Computed properties of Pd2Hf3Si4 (C2/m)

Pd2Hf3Si4 was modelled from Co2Hf3Si4 (C2/m) by replacing Co by Pd.

How was it computed?
r2SCAN: meta-GGA DFT (our DFT code), gave the structure
HSE06: hybrid DFT (our DFT code), relaxed for itself
PET-OMat-S: machine-learned potential, relaxed for itself

Computing times, on virtual CPUs of a shared AMD EPYC server
Method | k-points | One run
r2SCAN (our DFT code) | 10×10×5 | 1.9 min on 2 CPUs
r2SCAN (VASP) | 10×10×5 | not given
r2SCAN (our DFT code, second run) | 10×10×5 | 75 s on 2 CPUs
rMS-RPBEl (VASP) | 10×10×5 | not given
HSE06 (our DFT code) | 10×10×5 | 1.8 min on 12 CPUs
PET-OMat-S | n/a | under 1 s on 1 CPU
One run is the wall time to compute the 9-atom cell from scratch, at fixed geometry with those k-points, plus any analysis of its bands, orbitals and charges, which differs between methods.

HSE06 tends to make a metal's bands too wide and its moments too large, so a GGA is often nearer to measurement. The density of states is a broadened average over interpolated bands, and can be 20% or more from the value at the Fermi level itself.

Where are the atoms?
The crystal is monoclinic (C2/m). Its primitive cell in POSCAR format:
Pd2Hf3Si4
1.0
5.0217 -1.986 -0.1356
5.0217 1.986 -0.1356
-2.6009 0 7.3776
Si Pd Hf
4 2 3
Direct
0.0821 0.0821 0.4189
0.9179 0.9179 0.5811
0.2783 0.2783 0.9379
0.7217 0.7217 0.0621
0.3317 0.3317 0.6715
0.6683 0.6683 0.3285
0 0 0
0.3731 0.3731 0.3032
0.6269 0.6269 0.6968

What is known of its stability?
At 0 K, PET-OMat-S finds no imaginary vibration in a supercell of 72 atoms.

What does the calculation predict?
Property | r2SCAN | HSE06 | PET-OMat-S
Formation energy (eV/atom) | −0.754 | −0.833 | −0.733
Volume per atom (Å³) | 16.19 | 16.21 | 16.51
Bulk modulus (GPa) | n/a | n/a | 155
Density of states within 0.4 eV of E_F (states/eV per atom) | 0.35 | 0.28 | n/a

It has no band gap in r2SCAN. It has none in HSE06 either.